Relaxed structures: ScSbSeTe2

One point defect at a time was put into a sheet of ScSbSeTe2: Te-on-Se antisite; Se-on-Sb antisite; Te-on-Sb antisite. The perfect cell has 35 atoms. Its lattice was held, and the atoms relaxed.

A neutral Te-on-Se antisite in a sheet of ScSbSeTe2, 35-atom cell, relaxed in r2SCAN:
35
Lattice="-10.3706 3.5925 0 2.0741 -10.7775 0 0 0 20.0976" pbc="T T F"
Te 0.003 -9.579 6.548
Te -6.225 -5.985 6.548
Te -8.297 -2.398 6.548
Te -2.078 -5.983 6.552
Te -4.142 -2.393 6.552
Te -0.002 -2.401 6.552
Te -6.222 1.198 6.563
Sc -2.066 -8.377 8.067
Sc -8.297 -4.79 8.071
Sc -4.159 -4.787 8.067
Sc 0.003 -4.801 8.067
Sc -6.222 -1.208 8.067
Sc -2.066 -1.19 8.067
Sc -8.305 2.4 8.067
Te -8.296 -7.175 9.967
Te -4.13 -7.182 9.95
Te 0.009 -7.19 9.967
Te -6.231 -3.598 9.967
Te -2.074 -3.592 9.97
Te -8.308 0.015 9.95
Te -4.155 -0.018 9.95
Sb -2.07 -5.99 12.041
Sb -4.153 -2.397 12.041
Sb 0 -2.39 12.041
Sb -6.222 1.198 12.045
Sb -0.041 -9.606 12.085
Sb -6.179 -6.01 12.085
Sb -8.299 -2.346 12.085
Se -2.097 -8.393 13.502
Se -4.123 -4.8 13.5
Se -0.004 -4.763 13.5
Se -6.221 -1.172 13.502
Se -2.095 -1.214 13.5
Se -8.276 2.381 13.502
Te -8.297 -4.79 13.786

A neutral Te-on-Se antisite in a sheet of ScSbSeTe2, 35-atom cell, relaxed in PBEsol:
35
Lattice="-10.2126 3.5378 0 2.0425 -10.6133 0 0 0 20.0976" pbc="T T F"
Te 0.003 -9.434 6.561
Te -6.129 -5.893 6.561
Te -2.046 -5.893 6.565
Te -8.172 -2.361 6.561
Te -4.08 -2.357 6.565
Te -0.001 -2.364 6.565
Te -6.128 1.179 6.575
Sc -2.034 -8.252 8.091
Sc -8.17 -4.717 8.093
Sc -4.093 -4.714 8.092
Sc 0.001 -4.726 8.092
Sc -6.13 -1.188 8.091
Sc -2.036 -1.174 8.092
Sc -8.177 2.365 8.091
Te -4.07 -7.075 9.946
Te -8.178 0.013 9.946
Te -4.092 -0.013 9.946
Te -8.17 -7.063 9.967
Te 0.011 -7.082 9.967
Te -6.139 -3.544 9.967
Te -2.043 -3.538 9.96
Sb -2.037 -5.897 12.025
Sb -4.088 -2.363 12.025
Sb -0.002 -2.354 12.025
Sb -6.128 1.179 12.02
Sb -0.038 -9.456 12.053
Sb -6.089 -5.918 12.053
Sb -8.17 -2.314 12.053
Se -2.064 -8.259 13.493
Se -4.062 -4.721 13.495
Se -0.008 -4.695 13.495
Se -6.121 -1.159 13.493
Se -2.058 -1.197 13.495
Se -8.156 2.342 13.493
Te -8.17 -4.717 13.764

A neutral Se-on-Sb antisite in a sheet of ScSbSeTe2, 35-atom cell, relaxed in r2SCAN:
35
Lattice="-10.3706 3.5925 0 2.0741 -10.7775 0 0 0 20.0976" pbc="T T F"
Te -0.033 -9.549 6.511
Te -6.236 -5.984 6.526
Te -2.102 -5.975 6.492
Te -8.311 -2.409 6.492
Te -4.128 -2.389 6.511
Te 0.002 -2.384 6.492
Te -6.251 1.17 6.511
Sc -0.014 -4.787 8.024
Sc -2.143 -8.358 8.066
Sc -8.312 -4.795 8.079
Sc -4.168 -4.782 8.079
Sc -6.226 -1.253 8.066
Sc -2.042 -1.157 8.066
Sc -8.303 2.4 8.079
Te -4.162 -7.185 9.916
Te -0.012 -7.174 9.893
Te -6.233 -3.588 9.916
Te -2.082 -3.594 9.893
Te -8.317 0 9.893
Te -4.162 0.003 9.911
Te -0.016 0.005 9.916
Sb 0.016 -9.6 12.023
Sb -2.114 -5.972 12.031
Sb -8.308 -2.421 12.031
Sb -4.197 -2.406 12.023
Sb 0.01 -2.376 12.031
Sb -6.231 1.238 12.023
Se -6.236 -5.984 13.379
Se -0.014 -4.787 13.448
Se -2.1 -8.379 13.452
Se -6.23 -1.205 13.452
Se -2.081 -1.184 13.452
Se -8.492 -4.68 13.641
Se -3.979 -4.683 13.641
Se -8.311 2.187 13.641

A neutral Se-on-Sb antisite in a sheet of ScSbSeTe2, 35-atom cell, relaxed in PBEsol:
35
Lattice="-10.2126 3.5378 0 2.0425 -10.6133 0 0 0 20.0976" pbc="T T F"
Te -0.042 -9.396 6.527
Te -6.141 -5.893 6.535
Te -2.07 -5.883 6.507
Te -8.185 -2.373 6.507
Te -4.054 -2.349 6.527
Te 0.002 -2.348 6.507
Te -6.158 1.14 6.527
Sc -0.013 -4.714 8.044
Sc -2.123 -8.23 8.093
Sc -8.184 -4.723 8.099
Sc -4.106 -4.709 8.099
Sc -6.127 -1.245 8.093
Sc -2.003 -1.13 8.093
Sc -8.175 2.365 8.099
Te -8.163 -7.061 9.922
Te -4.119 -7.061 9.922
Te -0.019 -7.067 9.892
Te -6.141 -3.558 9.922
Te -2.048 -3.532 9.892
Te -8.185 -0.005 9.892
Te -4.098 0.003 9.907
Sb 0.01 -9.439 11.998
Sb -2.078 -5.883 12.005
Sb -8.181 -2.38 12.005
Sb -4.117 -2.372 11.998
Sb 0.006 -2.341 12.005
Sb -6.146 1.207 11.998
Se -6.141 -5.893 13.337
Se -2.057 -8.251 13.443
Se -0.013 -4.714 13.44
Se -6.141 -1.178 13.443
Se -2.055 -1.176 13.443
Se -8.374 -4.603 13.631
Se -3.907 -4.605 13.631
Se -8.185 2.141 13.631

A neutral Te-on-Sb antisite in a sheet of ScSbSeTe2, 35-atom cell, spin-polarized, relaxed in r2SCAN:
35
Lattice="-10.3706 3.5925 0 2.0741 -10.7775 0 0 0 20.0976" pbc="T T F"
Te -6.223 -5.955 6.531
Te -2.088 -5.968 6.509
Te -8.324 -2.38 6.549
Te 0.005 -2.358 6.544
Te -6.239 1.253 6.549
Te -0.019 -9.544 6.573
Te -4.135 -2.345 6.555
Sc -0.04 -4.759 8.048
Sc -6.245 -1.168 8.014
Sc -2.106 -8.329 8.075
Sc -8.286 -4.799 8.063
Sc -4.132 -4.765 8.061
Sc -2.045 -1.17 8.099
Sc -8.311 2.45 8.081
Te -2.08 -3.602 9.923
Te -6.237 -3.479 9.869
Te -8.316 0.031 9.944
Te -0.03 -7.158 9.966
Te -8.264 -7.136 10.012
Te -4.199 -7.143 9.967
Te -4.116 0.037 9.96
Sb -0.088 -9.688 12.018
Sb -2.039 -6.081 11.993
Sb -8.253 -2.41 12.014
Sb -4.137 -2.379 12.004
Sb 0.105 -2.511 12.137
Te -6.206 -5.828 12.238
Sb -6.332 1.145 12.16
Se -2.096 -8.39 13.493
Se -0.014 -4.897 13.483
Se -8.2 -4.707 13.522
Se -4.194 -4.708 13.517
Se -6.19 -1.241 13.488
Se -2.141 -1.2 13.492
Se -8.316 1.858 13.757

A neutral Te-on-Sb antisite in a sheet of ScSbSeTe2, 35-atom cell, spin-polarized, relaxed in PBEsol:
35
Lattice="-10.2126 3.5378 0 2.0425 -10.6133 0 0 0 20.0976" pbc="T T F"
Te -6.131 -5.862 6.549
Te -2.057 -5.885 6.548
Te -0.011 -9.407 6.589
Te -8.185 -2.335 6.555
Te -4.069 -2.314 6.562
Te -0.003 -2.323 6.564
Te -6.139 1.244 6.553
Sc -2.064 -8.224 8.105
Sc -8.161 -4.701 8.09
Sc -4.08 -4.686 8.088
Sc -0.023 -4.693 8.077
Sc -2.03 -1.161 8.123
Sc -6.138 -1.134 8.051
Sc -8.183 2.406 8.097
Te -2.039 -3.547 9.931
Te -6.133 -3.437 9.882
Te -8.179 0.023 9.935
Te -4.072 0.027 9.95
Te -0.019 -7.064 9.957
Te -8.126 -7.031 10.017
Te -4.153 -7.04 9.985
Sb -0.047 -9.476 12.025
Sb -2.032 -5.944 12.01
Sb -8.151 -2.363 11.987
Sb -4.079 -2.345 11.982
Te -6.121 -5.828 12.141
Sb 0.06 -2.427 12.105
Sb -6.21 1.133 12.113
Se -2.058 -8.255 13.5
Se -0.023 -4.794 13.486
Se -8.132 -4.681 13.477
Se -4.114 -4.678 13.48
Se -6.102 -1.229 13.478
Se -2.067 -1.185 13.487
Se -8.185 1.861 13.726
